Relaxed structures: Ag2CuSn

Biaxial strain was applied to Ag2CuSn in the (001) plane. Positive strain is tensile. Indices refer to the conventional cell of the ordered crystal (Pm). The atoms and the rest of the lattice relaxed, so that the only stress is the imposed one.

Ag2CuSn (Pm), relaxed in r2SCAN:
{"group": "Pm", "cell": {"a": 5.085, "b": 4.599, "c": 5.928, "beta": 91.33}, "sites": [["Ag", "1a", 0.1429, 0, 0.7374], ["Ag", "1a", 0.1709, 0, 0.2563], ["Ag", "1b", 0.3138, 0.5, 0.9974], ["Ag", "1b", 0.8333, 0.5, 0.2621], ["Cu", "1a", 0.6704, 0, 0.5104], ["Cu", "1b", 0.834, 0.5, 0.738], ["Sn", "1a", 0.6777, 0, 0.9865], ["Sn", "1b", 0.3571, 0.5, 0.5118]]}

Ag2CuSn (Pm), -1.2% biaxial strain in the (001) plane, relaxed in PBEsol:
{"group": "Pm", "cell": {"a": 4.985, "b": 4.527, "c": 5.923, "beta": 91.22}, "sites": [["Ag", "1a", 0.1453, 0, 0.7386], ["Ag", "1a", 0.1717, 0, 0.2576], ["Ag", "1b", 0.3146, 0.5, 0.9978], ["Ag", "1b", 0.8302, 0.5, 0.2614], ["Cu", "1a", 0.6735, 0, 0.5078], ["Cu", "1b", 0.835, 0.5, 0.7379], ["Sn", "1a", 0.6764, 0, 0.9868], ["Sn", "1b", 0.3533, 0.5, 0.5121]]}

Ag2CuSn (Pm), -1.2% biaxial strain in the (001) plane, relaxed in r2SCAN:
{"group": "Pm", "cell": {"a": 5.025, "b": 4.543, "c": 6.047, "beta": 91.32}, "sites": [["Ag", "1a", 0.1458, 0, 0.7362], ["Ag", "1a", 0.1733, 0, 0.2571], ["Ag", "1b", 0.3134, 0.5, 0.9965], ["Ag", "1b", 0.8286, 0.5, 0.2632], ["Cu", "1a", 0.6684, 0, 0.5172], ["Cu", "1b", 0.8346, 0.5, 0.7323], ["Sn", "1a", 0.6825, 0, 0.985], ["Sn", "1b", 0.3533, 0.5, 0.5125]]}

Ag2CuSn (Pm), +1.2% biaxial strain in the (001) plane, relaxed in PBEsol:
{"group": "Pm", "cell": {"a": 5.106, "b": 4.637, "c": 5.722, "beta": 91.58}, "sites": [["Ag", "1a", 0.1397, 0, 0.7412], ["Ag", "1a", 0.1681, 0, 0.2556], ["Ag", "1b", 0.3151, 0.5, 0.9995], ["Ag", "1b", 0.8374, 0.5, 0.2596], ["Cu", "1a", 0.6757, 0, 0.4992], ["Cu", "1b", 0.8357, 0.5, 0.7461], ["Sn", "1a", 0.6684, 0, 0.988], ["Sn", "1b", 0.3599, 0.5, 0.5107]]}

Ag2CuSn (Pm), +1.2% biaxial strain in the (001) plane, relaxed in r2SCAN:
{"group": "Pm", "cell": {"a": 5.147, "b": 4.653, "c": 5.824, "beta": 91.51}, "sites": [["Ag", "1a", 0.1399, 0, 0.7388], ["Ag", "1a", 0.1696, 0, 0.2553], ["Ag", "1b", 0.3136, 0.5, 0.9981], ["Ag", "1b", 0.8373, 0.5, 0.2614], ["Cu", "1a", 0.6723, 0, 0.5046], ["Cu", "1b", 0.8332, 0.5, 0.7432], ["Sn", "1a", 0.6736, 0, 0.9876], ["Sn", "1b", 0.3604, 0.5, 0.5111]]}

Ag2CuSn (Pm), +2.4% biaxial strain in the (001) plane, relaxed in PBEsol:
{"group": "Pm", "cell": {"a": 5.166, "b": 4.692, "c": 5.65, "beta": 91.89}, "sites": [["Ag", "1a", 0.1371, 0, 0.743], ["Ag", "1a", 0.1677, 0, 0.2555], ["Ag", "1b", 0.3135, 0.5, 0.0006], ["Ag", "1b", 0.8396, 0.5, 0.2588], ["Cu", "1a", 0.6784, 0, 0.4953], ["Cu", "1b", 0.8358, 0.5, 0.7485], ["Sn", "1a", 0.665, 0, 0.9877], ["Sn", "1b", 0.363, 0.5, 0.5107]]}

Ag2CuSn (Pm), +2.4% biaxial strain in the (001) plane, relaxed in r2SCAN:
{"group": "Pm", "cell": {"a": 5.208, "b": 4.709, "c": 5.737, "beta": 91.73}, "sites": [["Ag", "1a", 0.1373, 0, 0.7402], ["Ag", "1a", 0.1694, 0, 0.2546], ["Ag", "1b", 0.3125, 0.5, 0.9984], ["Ag", "1b", 0.8405, 0.5, 0.261], ["Cu", "1a", 0.6749, 0, 0.4998], ["Cu", "1b", 0.8316, 0.5, 0.7476], ["Sn", "1a", 0.6704, 0, 0.9882], ["Sn", "1b", 0.3635, 0.5, 0.5102]]}

Ag2CuSn (Pm), +2.4% biaxial strain in the (001) plane, other dimensions held, relaxed in PBEsol:
{"group": "Pm", "cell": {"a": 5.166, "b": 4.692, "c": 5.818, "beta": 91.44}, "sites": [["Ag", "1a", 0.1395, 0, 0.7413], ["Ag", "1a", 0.1676, 0, 0.2566], ["Ag", "1b", 0.3111, 0.5, 0.9988], ["Ag", "1b", 0.8373, 0.5, 0.2595], ["Cu", "1a", 0.6788, 0, 0.5012], ["Cu", "1b", 0.836, 0.5, 0.7436], ["Sn", "1a", 0.6685, 0, 0.9883], ["Sn", "1b", 0.3613, 0.5, 0.5107]]}

Ag2CuSn (Pm), +2.4% biaxial strain in the (001) plane, other dimensions held, relaxed in r2SCAN:
{"group": "Pm", "cell": {"a": 5.208, "b": 4.709, "c": 5.928, "beta": 91.37}, "sites": [["Ag", "1a", 0.1401, 0, 0.7378], ["Ag", "1a", 0.1692, 0, 0.256], ["Ag", "1b", 0.3096, 0.5, 0.9969], ["Ag", "1b", 0.8372, 0.5, 0.2617], ["Cu", "1a", 0.6732, 0, 0.5097], ["Cu", "1b", 0.8333, 0.5, 0.7394], ["Sn", "1a", 0.6754, 0, 0.9875], ["Sn", "1b", 0.3621, 0.5, 0.511]]}
